Magnetic moments of Li2Co2TeO6 (C2/m)

The starting structure is that of Li2Cu2TeO6 (C2/m), with Cu replaced by Co.

Method
VASP relaxed the atoms and the lattice in PBE+U, with PBE PAW potentials (Li_sv, O, Co, Te), a 520 eV cutoff, Gaussian smearing of 0.05 eV, U = 3.32 eV on Co d and 5×5×5 k-points along the computed cell's own vectors. r2SCAN was run once at that geometry, with no U, from the same starting spins. The spins are collinear and spin–orbit coupling is left out, so no moment has an orbital part. An atom's moment is the part within a sphere round it, so the atoms' moments needn't add up to the cell's. In a test, such moments on V to Ni lay typically 0.2 to 0.4 μB from measured ordered moments. In a test, a search of spin orders like the one below ended with antiparallel spins for three in four known antiferromagnets, and with parallel ones for seven in eight ferromagnets.

Computing times, on virtual CPUs of a shared Intel Xeon server
Method | k-points | Work | Runs | Total CPU time
PBE+U (VASP) | 5×5×5 | 1 cell of 11 atoms, relaxed | 18 | 6 h
r2SCAN (VASP) | 5×5×5 | 1 cell of 11 atoms, fixed geometry | 1 | 29 min
A total includes any relaxation, mostly from another method's geometry, and further runs for band edges, spin states, other properties or references, whose cells and meshes can differ.

The PBE+U formation energy is against the pure elements, each relaxed by the same method but with no U on Co. It includes the fitted corrections of Wang et al. (2021) that the Materials Project uses: −0.687 eV for each O and −1.638 eV for each Co. In a test on known compounds, such values lay typically 0.05 eV per atom from measured enthalpies, and over 0.18 in one case of ten. It doesn't show whether the crystal is stable against other compounds.

Structure
The crystal is monoclinic (C2/m). Its 11-atom cell in fractional coordinates:
a, b, c = 5.256, 5.256, 5.246 Å; α, β, γ = 99.97°, 99.97°, 118.67°
Li 0.8267 0.1733 0.5
Li 0.1733 0.8267 0.5
O 0.2293 0.2293 0.7799
O 0.7707 0.7707 0.2201
O 0.6195 0.94 0.7791
O 0.94 0.6195 0.7791
O 0.3805 0.06 0.2209
O 0.06 0.3805 0.2209
Co 0.3362 0.6638 0
Co 0.6638 0.3362 0
Te 0 0 0

Spin moments in μB, in the same order of atoms:
PBE+U: 0.00 0.00 0.06 0.06 0.08 0.08 0.08 0.08 2.71 2.71 0.00
r2SCAN: 0.00 0.00 0.10 0.10 0.10 0.10 0.10 0.10 2.66 2.66 −0.02

Results
Property | Method and value
Net spin moment of the 11-atom cell | PBE+U gives 6.00 μB, r2SCAN gives 6.00 μB
Formation energy | PBE+U gives −1.727 eV/atom
Volume | PBE+U gives 10.87 Å³ per atom

In PBE+U the state given has parallel spins, and a gap at the computed k-points. Its spins started with sizes of 4 μB on Co. The crystal was first relaxed from a start with parallel spins, and two other patterns of signs were then tried at that geometry. The first state is the one given. The nearest other had antiparallel spins that cancel, and lay 97 meV per atom of Co above it. An order that wasn't tried may lie lower. The same was done from low starting moments on Co, which ended 103 meV per atom higher, with up to 1.0 μB on Co. The relaxation kept the symmetry of the atoms and their starting spins. Any distortions of under 0.02 Å were then averaged out.